Computed properties of AlInSi2Te6 (P312)

This crystal was derived from InSiS3 (P-31m) by replacing 50% of the In by Al in an ordered pattern, then replacing S by Te.

How was it computed?
HSE06+D3: hybrid DFT (VASP), gave the structure
r2SCAN+D3(BJ): meta-GGA DFT (VASP), relaxed for itself
MACE-MPA-0+D3(BJ): machine-learned potential, relaxed for itself

Computing times, on virtual CPUs of a shared Intel Xeon server
Method | k-points | One run
HSE06+D3 (VASP) | 2×2×2 | 11 min on 1 CPU
r2SCAN+D3(BJ) (VASP) | 5×5×4 | 4.4 min on 1 CPU
mBJ (VASP) | 5×5×4 | 6 min on 1 CPU
LMBJ (VASP) | 5×5×4 | 5.1 min on 1 CPU
HSE03 (VASP) | 3×3×3 | 4.5 min on 8 CPUs
MACE-MPA-0+D3(BJ) | n/a | under 1 s on 1 CPU
One run is the wall time to compute the 10-atom cell from scratch, at fixed geometry with those k-points, plus any analysis of its bands, orbitals and charges, which differs between methods. Semilocal runs correct the energies, forces and stresses of HSE06+D3 (VASP) and HSE03 (VASP) for a coarse k-mesh, and a single run's time leaves them out.

Spin-orbit coupling is left out of the properties listed below, though the crystal holds Te. HSE06+D3 (VASP): In tests on layered crystals, this functional mostly had a layer's own lattice within 1%, but put the layers 2 to 3% too far apart. The HSE06+D3 k-mesh is coarse, which can put its gap about 0.1 eV off.

Where are the atoms?
data_AlInSi2Te6
_symmetry_space_group_name_H-M 'P312'
_symmetry_Int_Tables_number 149
_cell_length_a 6.938
_cell_length_b 6.938
_cell_length_c 7.285
_cell_angle_alpha 90
_cell_angle_beta 90
_cell_angle_gamma 120
loop_
_atom_site_label
_atom_site_fract_x
_atom_site_fract_y
_atom_site_fract_z
Si1 0 0 0.1571
Te1 0.0192 0.3565 0.25
Al1 0.3333 0.6667 0
In1 0.6667 0.3333 0

What is known of its stability?
At 0 K, rev-vdW-DF2 in the program VASP finds no imaginary vibration at the zone centre.

What does the calculation predict?
Property | Method and value
Band gap (eV) | HSE06+D3 gives 1.19, r2SCAN+D3(BJ) gives 0.81
Formation energy (eV/atom) | r2SCAN+D3(BJ) gives −0.305, MACE-MPA-0+D3(BJ) gives −0.226
Volume per atom (Å³) | HSE06+D3 gives 30.37, r2SCAN+D3(BJ) gives 30.20, MACE-MPA-0+D3(BJ) gives 29.85
Bulk modulus (GPa) | HSE06+D3 gives 23, r2SCAN+D3(BJ) gives 28, MACE-MPA-0+D3(BJ) gives 34

In HSE06+D3 the gap is indirect. Local-orbital PBEsol+D3 in the program SIESTA disagrees on the band gap, giving 0.33 eV. LDA in the program GPAW disagrees on the band gap, giving 0.34 eV.